Relaxed structures: In3Ga2AlN6

Shear strain was applied to In3Ga2AlN6 between [11-20] and [1-100]. The strain is the decrease of the right angle between them, in hundredths of a radian. Indices refer to the conventional cell of the ordered crystal (P3m1). Only the atoms relaxed in the strained cells.

In3Ga2AlN6 (P3m1), +1.5% shear strain between [11-20] and [1-100], relaxed in PBEsol (VASP):
12
Lattice="1.6909 2.9037 0 1.6476 -2.8787 0 0 0 -16.4503" pbc="T T T"
N 1.671 -0.951 -14.412
In 3.333 0.025 -13.572
N 3.331 0.025 -11.4
Ga 1.662 -0.951 -10.807
N 1.669 -0.951 -8.862
Ga 3.338 0.025 -8.271
N 3.329 0.025 -6.349
In 1.668 -0.951 -5.516
N 1.668 -0.951 -3.337
Al 0 0 -2.802
N 3.329 0.025 -0.935
In 1.667 -0.951 -0.101

In3Ga2AlN6 (P3m1), +3% shear strain between [11-20] and [1-100], relaxed in PBEsol (VASP):
12
Lattice="1.7126 2.9162 0 1.6259 -2.8662 0 0 0 -16.4503" pbc="T T T"
N 1.673 -0.939 -14.412
In 3.327 0.05 -13.572
N 3.323 0.051 -11.4
Ga 1.654 -0.939 -10.807
N 1.67 -0.94 -8.862
Ga 1.712 2.916 -8.271
N 3.319 0.05 -6.348
In 1.666 -0.939 -5.516
N 1.667 -0.939 -3.337
Al 0 0.001 -2.802
N 3.318 0.051 -0.935
In 1.665 -0.938 -0.102

In3Ga2AlN6 (P3m1), +4.5% shear strain between [11-20] and [1-100], relaxed in PBEsol (VASP):
12
Lattice="1.7343 2.9288 0 1.6042 -2.8537 0 0 0 -16.4503" pbc="T T T"
N 1.674 -0.927 -14.412
In 3.321 0.075 -13.573
N 3.316 0.076 -11.4
Ga 1.647 -0.926 -10.807
N 1.67 -0.928 -8.862
Ga 3.338 0.074 -8.27
N 3.31 0.076 -6.348
In 1.665 -0.927 -5.516
N 1.666 -0.927 -3.337
Al 0.001 0.001 -2.802
N 3.308 0.077 -0.934
In 1.662 -0.925 -0.102
